Cubic Co8Fe4AlSi3 from first principles

This crystal was derived from Co2FeSi (Fm-3m) by replacing 25% of the Si by Ge in an ordered pattern, then replacing Ge by Al.

How was it computed?
The geometry is from r2SCAN (VASP, 500 eV cutoff) under symmetry constraints. Values from PBEsol (VASP) and the machine-learned potential SevenNet-0 follow a separate relaxation.

Computing times, on virtual CPUs of a shared Intel Xeon server
Method | k-points | One run
r2SCAN (VASP) | 6×6×6 | not given
PBEsol (VASP) | 6×6×6 | not given
r2SCAN-L (VASP) | 6×6×6 | not given
SevenNet-0 | n/a | under 1 s on 1 CPU
PBEsol+DMFT (w2dynamics) | 8×8×8 | 16 min on 8 CPUs
One run is the wall time to compute the 16-atom cell from scratch, at fixed geometry with those k-points, plus any analysis of its bands, orbitals and charges, which differs between methods. DMFT's k-points and times are for primitive cells, which can have fewer atoms, and one run covers its bands and all the iterations of its loop.

r2SCAN tends to overstate a metal's moments. The density of states is a broadened average over interpolated bands, and can be 20% or more from the value at the Fermi level itself. The spins were started parallel, and another order may lie lower.

Where are the atoms?
data_Co8Fe4AlSi3
_symmetry_space_group_name_H-M 'Pm-3m'
_symmetry_Int_Tables_number 221
_cell_length_a 5.614
_cell_length_b 5.614
_cell_length_c 5.614
_cell_angle_alpha 90
_cell_angle_beta 90
_cell_angle_gamma 90
loop_
_atom_site_label
_atom_site_fract_x
_atom_site_fract_y
_atom_site_fract_z
Al1 0.5 0.5 0.5
Si1 0 0 0.5
Fe1 0 0 0
Fe2 0 0.5 0.5
Co1 0.247 0.247 0.247

What is known of its stability?
At 0 K, SevenNet-0 finds no imaginary vibration at the zone centre.

What does the calculation predict?
Property | Method and value
Formation energy (eV/atom) | r2SCAN gives −0.448, PBEsol gives −0.399, SevenNet-0 gives −0.406
Spin moment per atom (μB) | r2SCAN gives 1.44, PBEsol gives 1.30
Volume per atom (Å³) | r2SCAN gives 11.06, PBEsol gives 10.78, SevenNet-0 gives 11.27
Bulk modulus (GPa) | SevenNet-0 gives 217
Density of states within 0.4 eV of E_F (states/eV per atom) | r2SCAN gives 0.23, PBEsol gives 1.04

It has no band gap in r2SCAN, and the states at the Fermi level are mainly Co d and Fe d. Dynamical mean-field theory (PBEsol+DMFT in w2dynamics; U = 7.3 eV and J = 0.88 eV on Co d; U = 6.6 eV and J = 0.82 eV on Fe d) describes the paramagnet at 600 K. Such results depend on U and J. The paramagnet is a bad metal, in which d electrons of Fe scatter too strongly to form quasiparticles, so it has no mass enhancement. It has unscreened d moments of up to 2.5 μB.